Relaxed structures: MgTaRh2

In MgTaRh2, one Ta atom in 8 was replaced by Nb, Hf or W. All runs used one cell of 32 atoms, in which the atoms and the lattice relaxed.

MgTaRh2 (P4/mmm), relaxed in PBEsol:
{"group": "P4/mmm", "cell": {"a": 3.035, "c": 6.658}, "sites": [["Mg", "1a", 0, 0, 0], ["Rh", "2h", 0.5, 0.5, 0.2587], ["Ta", "1b", 0, 0, 0.5]]}

MgTaRh2 (P4/mmm), relaxed in HSE06:
{"group": "P4/mmm", "cell": {"a": 3.063, "c": 6.711}, "sites": [["Mg", "1a", 0, 0, 0], ["Rh", "2h", 0.5, 0.5, 0.2685], ["Ta", "1b", 0, 0, 0.5]]}

Nb substituting for Ta in MgTaRh2 (P4/mmm), 1 in 8, relaxed in PBEsol:
{"group": "I4/mmm", "cell": {"a": 8.56, "c": 13.342}, "sites": [["Mg", "4d", 0, 0.5, 0.25], ["Mg", "4e", 0, 0, 0.2554], ["Mg", "8f", 0.25, 0.25, 0.25], ["Nb", "2a", 0, 0, 0], ["Rh", "16n", 0, 0.2512, 0.3854], ["Rh", "16n", 0, 0.2516, 0.1288], ["Ta", "2b", 0, 0, 0.5], ["Ta", "4c", 0, 0.5, 0], ["Ta", "8h", 0.2354, 0.2354, 0]]}

Nb substituting for Ta in MgTaRh2 (P4/mmm), 1 in 8, relaxed in r2SCAN:
{"group": "I4/mmm", "cell": {"a": 8.624, "c": 13.33}, "sites": [["Mg", "4d", 0, 0.5, 0.25], ["Mg", "4e", 0, 0, 0.2558], ["Mg", "8f", 0.25, 0.25, 0.25], ["Nb", "2a", 0, 0, 0], ["Rh", "16n", 0, 0.2516, 0.3862], ["Rh", "16n", 0, 0.2521, 0.1292], ["Ta", "2b", 0, 0, 0.5], ["Ta", "4c", 0, 0.5, 0], ["Ta", "8h", 0.2347, 0.2347, 0]]}

Nb substituting for Ta in MgTaRh2 (P4/mmm), 1 in 8, relaxed in HSE06:
{"group": "I4/mmm", "cell": {"a": 8.6, "c": 13.374}, "sites": [["Mg", "4d", 0, 0.5, 0.25], ["Mg", "4e", 0, 0, 0.2568], ["Mg", "8f", 0.25, 0.25, 0.25], ["Nb", "2a", 0, 0, 0], ["Rh", "16n", 0, 0.2521, 0.1291], ["Rh", "16n", 0, 0.2523, 0.3884], ["Ta", "2b", 0, 0, 0.5], ["Ta", "4c", 0, 0.5, 0], ["Ta", "8h", 0.2333, 0.2333, 0]]}

Hf substituting for Ta in MgTaRh2 (P4/mmm), 1 in 8, relaxed in PBEsol:
{"group": "I4/mmm", "cell": {"a": 8.974, "c": 12.276}, "sites": [["Hf", "2b", 0, 0, 0.5], ["Mg", "4d", 0, 0.5, 0.25], ["Mg", "4e", 0, 0, 0.2499], ["Mg", "8f", 0.25, 0.25, 0.25], ["Rh", "16n", 0, 0.249, 0.1188], ["Rh", "16n", 0, 0.2544, 0.3801], ["Ta", "2a", 0, 0, 0], ["Ta", "4c", 0, 0.5, 0], ["Ta", "8h", 0.2498, 0.2498, 0.5]]}

Hf substituting for Ta in MgTaRh2 (P4/mmm), 1 in 8, relaxed in r2SCAN:
{"group": "I4/mmm", "cell": {"a": 9.039, "c": 12.299}, "sites": [["Hf", "2b", 0, 0, 0.5], ["Mg", "4d", 0, 0.5, 0.25], ["Mg", "4e", 0, 0, 0.2498], ["Mg", "8f", 0.25, 0.25, 0.25], ["Rh", "16n", 0, 0.2488, 0.118], ["Rh", "16n", 0, 0.2552, 0.3809], ["Ta", "2a", 0, 0, 0], ["Ta", "4c", 0, 0.5, 0], ["Ta", "8h", 0.2496, 0.2496, 0.5]]}

Hf substituting for Ta in MgTaRh2 (P4/mmm), 1 in 8, relaxed in HSE06:
{"group": "I4/mmm", "cell": {"a": 9.033, "c": 12.26}, "sites": [["Hf", "2b", 0, 0, 0.5], ["Mg", "4d", 0, 0.5, 0.25], ["Mg", "4e", 0, 0, 0.2497], ["Mg", "8f", 0.25, 0.25, 0.25], ["Rh", "16n", 0, 0.2485, 0.1173], ["Rh", "16n", 0, 0.2561, 0.3816], ["Ta", "2a", 0, 0, 0], ["Ta", "4c", 0, 0.5, 0], ["Ta", "8h", 0.2496, 0.2496, 0.5]]}

W substituting for Ta in MgTaRh2 (P4/mmm), 1 in 8, relaxed in PBEsol:
{"group": "I4/mmm", "cell": {"a": 8.498, "c": 13.447}, "sites": [["Mg", "4d", 0, 0.5, 0.25], ["Mg", "4e", 0, 0, 0.257], ["Mg", "8f", 0.25, 0.25, 0.25], ["Rh", "16n", 0, 0.2493, 0.1303], ["Rh", "16n", 0, 0.2516, 0.3856], ["Ta", "2b", 0, 0, 0.5], ["Ta", "4c", 0, 0.5, 0], ["Ta", "8h", 0.2306, 0.2306, 0], ["W", "2a", 0, 0, 0]]}

W substituting for Ta in MgTaRh2 (P4/mmm), 1 in 8, relaxed in r2SCAN:
{"group": "I4/mmm", "cell": {"a": 8.556, "c": 13.429}, "sites": [["Mg", "4d", 0, 0.5, 0.25], ["Mg", "4e", 0, 0, 0.2574], ["Mg", "8f", 0.25, 0.25, 0.25], ["Rh", "16n", 0, 0.2496, 0.1313], ["Rh", "16n", 0, 0.2522, 0.3863], ["Ta", "2b", 0, 0, 0.5], ["Ta", "4c", 0, 0.5, 0], ["Ta", "8h", 0.2291, 0.2291, 0], ["W", "2a", 0, 0, 0]]}

W substituting for Ta in MgTaRh2 (P4/mmm), 1 in 8, relaxed in HSE06:
{"group": "I4/mmm", "cell": {"a": 8.534, "c": 13.422}, "sites": [["Mg", "4d", 0, 0.5, 0.25], ["Mg", "4e", 0, 0, 0.258], ["Mg", "8f", 0.25, 0.25, 0.25], ["Rh", "16n", 0, 0.2499, 0.1323], ["Rh", "16n", 0, 0.2527, 0.3877], ["Ta", "2b", 0, 0, 0.5], ["Ta", "4c", 0, 0.5, 0], ["Ta", "8h", 0.2268, 0.2268, 0], ["W", "2a", 0, 0, 0]]}
